Relaxed structures: O2I

One point defect at a time was put into O2I: O vacancy (site 1 of 4); O vacancy (site 4 of 4); O interstitial. The perfect cell has 24 atoms. Its lattice was held, and the atoms relaxed.

O2I (P21/c), relaxed in r2SCAN+D3(BJ):
{"group": "P2_1/c", "cell": {"a": 7.739, "b": 6.711, "c": 8.316, "beta": 116.39}, "sites": [["I", "4e", 0.1394, 0.1287, 0.3115], ["I", "4e", 0.3203, 0.7435, 0.1401], ["O", "4e", 0.0585, 0.7423, 0.507], ["O", "4e", 0.3094, 0.0498, 0.212], ["O", "4e", 0.3127, 0.0471, 0.5528], ["O", "4e", 0.3195, 0.6488, 0.3409]]}

O2I (P21/c), relaxed in rVV10:
{"group": "P2_1/c", "cell": {"a": 7.813, "b": 6.827, "c": 8.272, "beta": 116.86}, "sites": [["I", "4e", 0.1388, 0.1356, 0.3123], ["I", "4e", 0.3266, 0.7391, 0.151], ["O", "4e", 0.0585, 0.7471, 0.5146], ["O", "4e", 0.3135, 0.0538, 0.2136], ["O", "4e", 0.3154, 0.0566, 0.5625], ["O", "4e", 0.3262, 0.6458, 0.3587]]}

O2I (P21/c), relaxed in r2SCAN+D4:
{"group": "P2_1/c", "cell": {"a": 7.732, "b": 6.718, "c": 8.306, "beta": 116.32}, "sites": [["I", "4e", 0.1392, 0.1283, 0.3114], ["I", "4e", 0.3201, 0.7436, 0.1399], ["O", "4e", 0.0583, 0.7422, 0.5069], ["O", "4e", 0.3094, 0.0496, 0.2116], ["O", "4e", 0.3125, 0.0468, 0.5528], ["O", "4e", 0.3188, 0.6495, 0.341]]}

A neutral O vacancy (site 1 of 4) in O2I (P21/c), 24-atom cell, relaxed in r2SCAN+D3(BJ):
23
Lattice="0 -6.7108 0 -7.7386 0 -0.0064 3.7028 0 -7.4456" pbc="T T T"
O -1.814 -3.107 -7.077
I -2.149 -5.127 -6.61
O 0.621 -1.005 -6.245
I 1.905 -4.104 -5.853
O -2.422 -0.466 -5.925
O -3.369 -4.596 -5.296
O 0.179 -3.613 -5.161
I -4.103 -0.912 -5.15
I -0.124 -1.599 -4.73
O -0.368 -6.307 -4.09
O 1.414 -1.64 -3.735
O -5.481 -4.966 -3.61
O -3.6 -0.285 -3.381
I -3.837 -5.065 -2.77
O -1.211 -2.378 -2.493
I 0.121 -5.821 -2.315
O -4.214 -3.007 -2.158
O -1.545 -6.337 -1.536
I -5.894 -2.471 -1.409
O -4.435 -5.722 -1.225
I -1.939 -1.726 -0.993
O -2.147 -3.629 -0.285
O -0.381 -1.595 -0.034

A neutral O vacancy (site 1 of 4) in O2I (P21/c), 24-atom cell, relaxed in rVV10:
23
Lattice="0 -6.827 0 -7.813 0 -0.0035 3.7411 0 -7.3781" pbc="T T T"
O -1.853 -3.103 -6.94
I -2.171 -5.178 -6.514
O 0.662 -1.018 -6.295
O -2.422 -0.486 -5.896
I 1.931 -4.207 -5.764
O -3.45 -4.69 -5.165
O 0.155 -3.684 -5.095
I -4.148 -0.957 -5.112
I -0.129 -1.593 -4.742
O -0.366 -6.356 -4.11
O 1.46 -1.616 -3.727
O -5.556 -5.068 -3.487
O -3.636 -0.352 -3.292
I -3.846 -5.192 -2.659
O -1.243 -2.461 -2.61
I 0.109 -5.862 -2.284
O -4.215 -3.027 -2.101
O -1.61 -6.405 -1.536
I -5.953 -2.452 -1.39
O -4.46 -5.869 -1.077
I -1.977 -1.806 -1.06
O -2.122 -3.762 -0.334
O -0.352 -1.639 -0.117

A neutral O vacancy (site 1 of 4) in O2I (P21/c), 24-atom cell, relaxed in r2SCAN+D4:
23
Lattice="0 -6.7176 0 -7.7318 0 -0.0116 3.6945 0 -7.4396" pbc="T T T"
O -1.818 -3.112 -7.077
I -2.152 -5.133 -6.611
O 0.621 -1.01 -6.241
O -2.424 -0.465 -5.925
I 1.9 -4.106 -5.848
O -3.369 -4.602 -5.295
O 0.173 -3.616 -5.156
I -4.105 -0.911 -5.151
I -0.128 -1.601 -4.726
O -0.371 -6.316 -4.087
O 1.411 -1.643 -3.732
O -5.48 -4.971 -3.613
O -3.602 -0.284 -3.382
I -3.836 -5.071 -2.773
O -1.206 -2.374 -2.493
I 0.12 -5.83 -2.312
O -4.21 -3.013 -2.164
O -1.545 -6.344 -1.532
I -5.89 -2.477 -1.415
O -4.438 -5.725 -1.228
I -1.938 -1.727 -0.992
O -2.142 -3.63 -0.287
O -0.38 -1.595 -0.033

A neutral O vacancy (site 4 of 4) in O2I (P21/c), 24-atom cell, relaxed in r2SCAN+D3(BJ):
23
Lattice="0 -6.7108 0 -7.7386 0 -0.0064 3.7028 0 -7.4456" pbc="T T T"
O -3.578 -5.069 -7.441
O -1.754 -3.029 -7.098
I -2.063 -4.995 -6.424
O 0.6 -0.993 -6.33
I 1.956 -4.227 -6.022
O -2.439 -0.285 -5.811
O 0.25 -3.696 -5.329
I -4.126 -0.845 -5.051
O -2.734 -4.295 -4.948
I -0.117 -1.64 -4.82
O -0.382 -6.385 -4.185
O 1.421 -1.715 -3.835
O -5.571 -5.014 -3.597
O -3.769 -0.387 -3.227
O -1.161 -2.377 -2.575
I -4.006 -5.095 -2.535
I 0.064 -5.794 -2.415
O -4.302 -3.026 -2.161
O -1.592 -6.425 -1.626
I -5.968 -2.438 -1.403
I -1.902 -1.734 -1.081
O -2.178 -3.702 -0.389
O -0.386 -1.63 -0.067

A neutral O vacancy (site 4 of 4) in O2I (P21/c), 24-atom cell, relaxed in rVV10:
23
Lattice="0 -6.827 0 -7.813 0 -0.0035 3.7411 0 -7.3781" pbc="T T T"
O -3.601 -5.13 -7.36
O -1.763 -3.024 -6.975
O 0.59 -0.967 -6.393
I -2.047 -5.058 -6.309
I 1.981 -4.351 -5.952
O -2.433 -0.329 -5.756
O 0.229 -3.8 -5.278
I -4.171 -0.893 -4.996
O -2.773 -4.367 -4.811
I -0.142 -1.63 -4.842
O -0.387 -6.444 -4.193
O 1.455 -1.714 -3.856
O -5.63 -5.12 -3.497
O -3.815 -0.438 -3.12
O -1.156 -2.42 -2.653
I 0.063 -5.87 -2.365
I -4.007 -5.199 -2.428
O -4.305 -3.055 -2.135
O -1.654 -6.511 -1.584
I -6.025 -2.443 -1.393
I -1.947 -1.795 -1.121
O -2.199 -3.838 -0.438
O -0.386 -1.695 -0.082

A neutral O vacancy (site 4 of 4) in O2I (P21/c), 24-atom cell, relaxed in r2SCAN+D4:
23
Lattice="0 -6.7176 0 -7.7318 0 -0.0116 3.6945 0 -7.4396" pbc="T T T"
O -1.754 -3.035 -7.1
I -2.064 -4.999 -6.429
O 0.601 -0.999 -6.322
I 1.951 -4.226 -6.008
O -2.439 -0.284 -5.818
O 0.245 -3.699 -5.318
I -4.126 -0.842 -5.057
O -2.745 -4.303 -4.956
I -0.123 -1.64 -4.813
O -0.389 -6.395 -4.18
O 1.416 -1.716 -3.828
O -5.566 -5.017 -3.603
O -3.766 -0.383 -3.233
O -1.158 -2.377 -2.571
I -4.002 -5.099 -2.541
I 0.059 -5.804 -2.409
O -4.298 -3.03 -2.167
O -1.596 -6.433 -1.619
I -5.963 -2.443 -1.411
I -1.904 -1.739 -1.075
O -2.176 -3.702 -0.384
O -0.387 -1.632 -0.064
O -7.269 -5.075 -0.012

A neutral O interstitial in O2I (P21/c), 24-atom cell, relaxed in r2SCAN+D3(BJ):
25
Lattice="0 -6.7108 0 -7.7386 0 -0.0064 3.7028 0 -7.4456" pbc="T T T"
O -3.621 -5.19 -7.295
O -1.916 -3.024 -6.969
I -2.066 -5 -6.328
I 1.754 -4.43 -6.247
O 0.691 -0.816 -6.22
O -2.317 -0.362 -5.748
O -4.858 -3.274 -5.567
O 0.223 -3.77 -5.473
I -3.943 -0.958 -4.925
O -2.644 -4.451 -4.742
I -0.059 -1.501 -4.745
O -0.357 -6.349 -4.041
O 1.418 -1.679 -3.707
O -5.573 -5.092 -3.505
O -3.632 -0.291 -3.164
I -3.987 -5.01 -2.605
O -1.301 -2.235 -2.637
I 0.155 -5.816 -2.238
O -4.366 -3.025 -2.069
O -1.596 -6.327 -1.536
I -6.053 -2.467 -1.311
I -1.928 -1.596 -1.089
O -4.558 -5.67 -1.039
O -2.158 -3.698 -0.503
O -0.364 -1.544 -0.176

A neutral O interstitial in O2I (P21/c), 24-atom cell, relaxed in rVV10:
25
Lattice="0 -6.827 0 -7.813 0 -0.0035 3.7411 0 -7.3781" pbc="T T T"
O -3.677 -5.262 -7.197
O -1.932 -3.025 -6.852
O 0.717 -0.812 -6.273
I -2.075 -5.051 -6.209
I 1.79 -4.543 -6.175
O -2.314 -0.405 -5.693
O -4.906 -3.32 -5.492
O 0.204 -3.88 -5.408
I -3.993 -1.024 -4.889
I -0.07 -1.501 -4.763
O -2.685 -4.509 -4.583
O -0.354 -6.41 -4.062
O 1.451 -1.659 -3.696
O -5.623 -5.185 -3.46
O -3.689 -0.36 -3.077
O -1.31 -2.291 -2.719
I -4.001 -5.125 -2.524
I 0.167 -5.886 -2.206
O -4.359 -3.05 -2.051
O -1.641 -6.417 -1.518
I -6.101 -2.475 -1.318
I -1.966 -1.645 -1.134
O -4.639 -5.78 -0.929
O -2.173 -3.825 -0.551
O -0.351 -1.585 -0.212

A neutral O interstitial in O2I (P21/c), 24-atom cell, relaxed in r2SCAN+D4:
25
Lattice="0 -6.7176 0 -7.7318 0 -0.0116 3.6945 0 -7.4396" pbc="T T T"
O -3.625 -5.196 -7.294
O -1.92 -3.03 -6.968
I -2.069 -5.006 -6.328
I 1.75 -4.429 -6.235
O 0.691 -0.821 -6.218
O -2.316 -0.361 -5.753
O -4.855 -3.27 -5.567
O 0.219 -3.769 -5.462
I -3.942 -0.958 -4.929
O -2.651 -4.462 -4.741
I -0.062 -1.502 -4.742
O -0.358 -6.355 -4.04
O 1.415 -1.678 -3.703
O -5.569 -5.098 -3.514
O -3.63 -0.292 -3.168
I -3.985 -5.018 -2.61
O -1.296 -2.237 -2.634
I 0.153 -5.824 -2.235
O -4.362 -3.031 -2.075
O -1.598 -6.335 -1.533
I -6.048 -2.472 -1.317
I -1.927 -1.598 -1.087
O -4.567 -5.676 -1.046
O -2.158 -3.701 -0.499
O -0.363 -1.544 -0.175
